Relaxed structures: ZrVSe4

One point defect at a time was put into ZrVSe4: V vacancy; Zr-on-V antisite; Zr interstitial. The perfect cell has 24 atoms. Its lattice was held, and the atoms relaxed.

A neutral V vacancy in ZrVSe4 (P21), 24-atom cell, spin-polarized, relaxed in PBEsol:
23
Lattice="4.8409 0 6.7236 -5.5593 6.5383 -0.2041 -5.5593 -6.5383 -0.2041" pbc="T T T"
V -7.183 -2.869 0.128
Se -4.932 -4.079 0.273
Se -5.179 2.124 0.292
Se -7.685 1.205 1.169
Se -2.342 1.394 1.344
Se -3.488 5.191 1.297
Se -3.828 -1.169 1.452
Se -6.588 -2.529 2.566
Zr -3.74 -3.516 2.653
Zr -4.069 3.017 2.715
Se -1.118 -2.508 2.787
Zr -7.916 -0.314 3.421
Zr -2.399 -0.263 3.548
Se -5.285 0.786 3.592
Se 0.418 0.784 3.749
Se -2.761 1.927 4.916
Se -2.753 -4.59 4.989
Se -3.991 -1.981 4.968
Se 1.553 -1.96 5.156
Se -1.221 -0.977 5.924
V -4.61 0.479 5.988
Se -1.169 5.862 6.071
V 1.025 0.323 6.253

A neutral Zr-on-V antisite in ZrVSe4 (P21), 24-atom cell, spin-polarized, relaxed in PBEsol:
24
Lattice="4.8409 0 6.7236 -5.5593 6.5383 -0.2041 -5.5593 -6.5383 -0.2041" pbc="T T T"
V -7.162 -2.879 0.138
Zr -7.347 3.659 0.082
Se -4.986 2.375 0.217
Se -4.919 -4.089 0.268
Se -7.839 1.257 1.181
Se -2.292 1.318 1.314
Se -3.674 -1.249 1.449
Se -3.495 5.196 1.361
Se -6.618 -2.553 2.594
Zr -3.962 2.978 2.667
Zr -3.946 -3.536 2.76
Se -1.064 -2.569 2.878
Zr -7.893 -0.286 3.421
Zr -2.324 -0.304 3.578
Se -5.253 0.756 3.554
Se 0.333 0.754 3.717
Se -2.712 1.9 4.83
Se -2.756 -4.598 4.961
Se -3.942 -1.945 5.009
Se 1.488 -1.898 5.072
V -4.555 0.395 5.974
Se -1.273 -0.839 6.067
Se -1.207 5.792 6.1
V 0.949 0.364 6.185

A neutral Zr interstitial in ZrVSe4 (P21), 24-atom cell, spin-polarized, relaxed in PBEsol:
25
Lattice="4.8409 0 6.7236 -5.5593 6.5383 -0.2041 -5.5593 -6.5383 -0.2041" pbc="T T T"
V -7.063 -2.934 0.066
V -7.554 3.511 0.178
Se -4.838 -4.124 0.276
Se -5.168 2.253 0.5
Se -7.827 1.164 1.144
Se -3.483 -1.236 1.331
Se -2.363 1.469 1.349
Se -3.451 5.099 1.418
Se -6.237 -2.257 2.329
Zr -3.697 -3.512 2.652
Se -1.08 -2.51 2.734
Zr -4.063 2.995 2.793
Zr -7.769 -0.325 3.42
Zr -2.343 -0.226 3.531
Se -5.238 0.712 3.618
Se 0.231 0.906 3.664
Se -2.681 -4.667 4.919
Zr -0.632 3.236 4.896
Se -3.825 -1.987 4.996
Se -2.899 1.906 4.971
Se 1.606 -1.877 5.114
Se -1.189 -0.881 5.892
V -4.583 0.237 6.044
V 0.94 0.422 6.08
Se -1.262 5.544 6.115
